Relaxed structures: Pt3TeSe5

In Pt3TeSe5, one Pt atom in 12 (site 2 of 3) was replaced by Al, Ga or Bi. All runs used one cell of 36 atoms, in which the atoms and the lattice relaxed.

Pt3TeSe5 (P3m1), relaxed in r2SCAN+D3(BJ) (VASP):
{"group": "P3m1", "cell": {"a": 3.79, "c": 15.5}, "sites": [["Pt", "1b", "1/3", "2/3", 0.3225], ["Pt", "1b", "1/3", "2/3", 0.6752], ["Pt", "1b", "1/3", "2/3", 0.9993], ["Se", "1a", 0, 0, 0.0809], ["Se", "1a", 0, 0, 0.7572], ["Se", "1c", "2/3", "1/3", 0.2378], ["Se", "1c", "2/3", "1/3", 0.5936], ["Se", "1c", "2/3", "1/3", 0.9177], ["Te", "1a", 0, 0, 0.4157]]}

Pt3TeSe5 (P3m1), relaxed in rev-vdW-DF2 (VASP):
{"group": "P3m1", "cell": {"a": 3.838, "c": 15.002}, "sites": [["Pt", "1b", "1/3", "2/3", 0.0014], ["Pt", "1b", "1/3", "2/3", 0.3263], ["Pt", "1b", "1/3", "2/3", 0.6755], ["Se", "1a", 0, 0, 0.2414], ["Se", "1a", 0, 0, 0.9171], ["Se", "1c", "2/3", "1/3", 0.0856], ["Se", "1c", "2/3", "1/3", 0.4105], ["Se", "1c", "2/3", "1/3", 0.763], ["Te", "1a", 0, 0, 0.5792]]}

Al substituting for Pt (site 2 of 3) in Pt3TeSe5 (P3m1), 1 in 12, relaxed in r2SCAN+D3(BJ) (VASP):
{"group": "P3m1", "cell": {"a": 7.567, "c": 15.525}, "sites": [["Al", "1a", 0, 0, 0.3255], ["Pt", "1a", 0, 0, 0.0003], ["Pt", "1a", 0, 0, 0.6752], ["Pt", "3d", 0, 0.5, 0.3275], ["Pt", "3d", 0.0002, 0.5001, 0.9994], ["Pt", "3d", 0.5002, 0.0003, 0.6763], ["Se", "1b", "1/3", "2/3", 0.2466], ["Se", "1b", "1/3", "2/3", 0.9175], ["Se", "1c", "2/3", "1/3", 0.0804], ["Se", "1c", "2/3", "1/3", 0.4076], ["Se", "1c", "2/3", "1/3", 0.7616], ["Se", "3d", 0.1665, 0.333, 0.7602], ["Se", "3d", 0.167, 0.3341, 0.0816], ["Se", "3d", 0.168, 0.3359, 0.4114], ["Se", "3d", 0.3332, 0.1666, 0.9186], ["Se", "3d", 0.338, 0.169, 0.2429], ["Te", "1b", "1/3", "2/3", 0.5837], ["Te", "3d", 0.3342, 0.1671, 0.5827]]}

Al substituting for Pt (site 2 of 3) in Pt3TeSe5 (P3m1), 1 in 12, relaxed in rev-vdW-DF2 (VASP):
{"group": "P3m1", "cell": {"a": 7.652, "c": 15.172}, "sites": [["Al", "1a", 0, 0, 0.3249], ["Pt", "1a", 0, 0, 0.0008], ["Pt", "1a", 0, 0, 0.6749], ["Pt", "3d", 0.0001, 0.5, 0.3276], ["Pt", "3d", 0.0002, 0.5001, 0.9998], ["Pt", "3d", 0.5002, 0.0004, 0.676], ["Se", "1b", "1/3", "2/3", 0.2439], ["Se", "1b", "1/3", "2/3", 0.9158], ["Se", "1c", "2/3", "1/3", 0.0827], ["Se", "1c", "2/3", "1/3", 0.4103], ["Se", "1c", "2/3", "1/3", 0.7634], ["Se", "3d", 0.1666, 0.3332, 0.7621], ["Se", "3d", 0.1671, 0.3342, 0.0842], ["Se", "3d", 0.1681, 0.3361, 0.4137], ["Se", "3d", 0.3333, 0.1666, 0.9168], ["Se", "3d", 0.3385, 0.1693, 0.2407], ["Te", "1b", "1/3", "2/3", 0.5811], ["Te", "3d", 0.3342, 0.1671, 0.5798]]}

Ga substituting for Pt (site 2 of 3) in Pt3TeSe5 (P3m1), 1 in 12, relaxed in r2SCAN+D3(BJ) (VASP):
{"group": "P3m1", "cell": {"a": 7.581, "c": 15.438}, "sites": [["Ga", "1a", 0, 0, 0.3239], ["Pt", "1a", 0, 0, 0.0006], ["Pt", "1a", 0, 0, 0.6747], ["Pt", "3d", 0, 0.5, 0.3281], ["Pt", "3d", 0.0003, 0.5002, 0.9997], ["Pt", "3d", 0.5002, 0.0005, 0.6756], ["Se", "1b", "1/3", "2/3", 0.2466], ["Se", "1b", "1/3", "2/3", 0.9174], ["Se", "1c", "2/3", "1/3", 0.0812], ["Se", "1c", "2/3", "1/3", 0.4088], ["Se", "1c", "2/3", "1/3", 0.7614], ["Se", "3d", 0.1667, 0.3333, 0.7598], ["Se", "3d", 0.167, 0.334, 0.0821], ["Se", "3d", 0.1698, 0.3397, 0.4126], ["Se", "3d", 0.3334, 0.1667, 0.9187], ["Se", "3d", 0.3427, 0.1713, 0.2424], ["Te", "1b", "1/3", "2/3", 0.5825], ["Te", "3d", 0.334, 0.167, 0.582]]}

Ga substituting for Pt (site 2 of 3) in Pt3TeSe5 (P3m1), 1 in 12, relaxed in rev-vdW-DF2 (VASP):
{"group": "P3m1", "cell": {"a": 7.667, "c": 15.099}, "sites": [["Ga", "1a", 0, 0, 0.3233], ["Pt", "1a", 0, 0, 0.001], ["Pt", "1a", 0, 0, 0.6746], ["Pt", "3d", 0, 0.5, 0.3281], ["Pt", "3d", 0.0005, 0.5002, 0.0001], ["Pt", "3d", 0.5003, 0.0006, 0.6755], ["Se", "1b", "1/3", "2/3", 0.2438], ["Se", "1b", "1/3", "2/3", 0.9156], ["Se", "1c", "2/3", "1/3", 0.0835], ["Se", "1c", "2/3", "1/3", 0.4115], ["Se", "1c", "2/3", "1/3", 0.7634], ["Se", "3d", 0.1668, 0.3336, 0.7617], ["Se", "3d", 0.1671, 0.3342, 0.0845], ["Se", "3d", 0.1703, 0.3406, 0.4148], ["Se", "3d", 0.3335, 0.1668, 0.917], ["Se", "3d", 0.3438, 0.1719, 0.2401], ["Te", "1b", "1/3", "2/3", 0.5799], ["Te", "3d", 0.334, 0.167, 0.5793]]}

Bi substituting for Pt (site 2 of 3) in Pt3TeSe5 (P3m1), 1 in 12, relaxed in r2SCAN+D3(BJ) (VASP):
{"group": "P3m1", "cell": {"a": 7.623, "c": 15.742}, "sites": [["Bi", "1a", 0, 0, 0.3238], ["Pt", "1a", 0, 0, 0.68], ["Pt", "1a", 0, 0, 0.9965], ["Pt", "3d", 0.001, 0.5005, 0.9949], ["Pt", "3d", 0.5001, 0.0001, 0.3266], ["Pt", "3d", 0.5006, 0.0012, 0.6815], ["Se", "1b", "1/3", "2/3", 0.246], ["Se", "1b", "1/3", "2/3", 0.9147], ["Se", "1c", "2/3", "1/3", 0.0736], ["Se", "1c", "2/3", "1/3", 0.4071], ["Se", "1c", "2/3", "1/3", 0.7651], ["Se", "3d", 0.1665, 0.3331, 0.7629], ["Se", "3d", 0.1672, 0.3343, 0.0759], ["Se", "3d", 0.1831, 0.3662, 0.4176], ["Se", "3d", 0.3331, 0.1665, 0.9166], ["Se", "3d", 0.369, 0.1845, 0.2351], ["Te", "1b", "1/3", "2/3", 0.5915], ["Te", "3d", 0.3344, 0.1672, 0.5893]]}

Bi substituting for Pt (site 2 of 3) in Pt3TeSe5 (P3m1), 1 in 12, relaxed in rev-vdW-DF2 (VASP):
{"group": "P3m1", "cell": {"a": 7.721, "c": 15.26}, "sites": [["Bi", "1a", 0, 0, 0.3231], ["Pt", "1a", 0, 0, 0.6774], ["Pt", "1a", 0, 0, 0.9984], ["Pt", "3d", 0.0017, 0.5008, 0.9964], ["Pt", "3d", 0.5, 0.0001, 0.3276], ["Pt", "3d", 0.501, 0.002, 0.6795], ["Se", "1b", "1/3", "2/3", 0.2439], ["Se", "1b", "1/3", "2/3", 0.9132], ["Se", "1c", "2/3", "1/3", 0.0771], ["Se", "1c", "2/3", "1/3", 0.4108], ["Se", "1c", "2/3", "1/3", 0.7661], ["Se", "3d", 0.1666, 0.3331, 0.7633], ["Se", "3d", 0.1674, 0.3347, 0.0801], ["Se", "3d", 0.1825, 0.3651, 0.4213], ["Se", "3d", 0.3331, 0.1666, 0.9158], ["Se", "3d", 0.3696, 0.1848, 0.2329], ["Te", "1b", "1/3", "2/3", 0.5871], ["Te", "3d", 0.3347, 0.1673, 0.5841]]}
